Ca2Fe6P5 (I4/mmm)

The starting structure is that of Ca2Cu6P5 (I4/mmm), with Cu replaced by Fe.

VASP relaxed the atoms and the lattice in PBE, with PBE PAW potentials (P, Ca_pv, Fe_pv), a 520 eV cutoff, Gaussian smearing of 0.1 eV and 7×7×7 k-points along the computed cell's own vectors. The spins are collinear and spin–orbit coupling is left out, so no moment has an orbital part. An atom's moment is the part within a sphere round it, so the atoms' moments needn't add up to the cell's. In a test, a search of spin orders like the one below ended with antiparallel spins for three in four known antiferromagnets, and with parallel ones for seven in eight ferromagnets.

Computing times, on virtual CPUs of a shared server
Method | k-points | Work | Runs | Total CPU time
PBE (VASP) | 7×7×7 | 1 cell of 13 atoms, relaxed | 6 | 3.3 h
A total includes any relaxation, mostly from another method's geometry, and further runs for band edges, spin states, other properties or references, whose cells and meshes can differ.

The PBE formation energy is against the pure elements, each relaxed by the same method, and has no fitted corrections. In a test on known compounds, such values lay typically 0.05 eV per atom from measured enthalpies, and over 0.18 in one case of ten. It doesn't show whether the crystal is stable against other compounds.

Property | Method and value
Net spin moment of the 13-atom cell | PBE gives 1.64 μB
Formation energy | PBE gives −0.721 eV/atom
Volume | PBE gives 13.87 Å³ per atom

In PBE the state given has parallel spins, and no gap or one of under 0.1 eV. Its spins started with sizes of 3 μB on Fe. The crystal was first relaxed from a start with parallel spins, and two other patterns of signs were then tried at that geometry. The first state is the one given. The nearest other had antiparallel spins that cancel, and lay within 1 meV per atom of Fe of it, above or below. So small a difference leaves the true order open. The relaxation kept the symmetry of the atoms and their starting spins. Any distortions of under 0.02 Å were then averaged out.

The crystal is tetragonal, I4/mmm (No. 139), with a = 3.781 Å, c = 25.217 Å. These and the sites are of the conventional cell, and the computed one has 13 atoms.

Element | Site | Position | Spin moment in PBE (μB)
P | 4e | 0, 0, 0.2061 | 0.00
P | 2b | 0, 0, 1/2 | −0.03
P | 4e | 0, 0, 0.0943 | −0.02
Ca | 4e | 0, 0, 0.3501 | −0.01
Fe | 4d | 0, 1/2, 1/4 | −0.04
Fe | 8g | 0, 1/2, 0.0508 | 0.45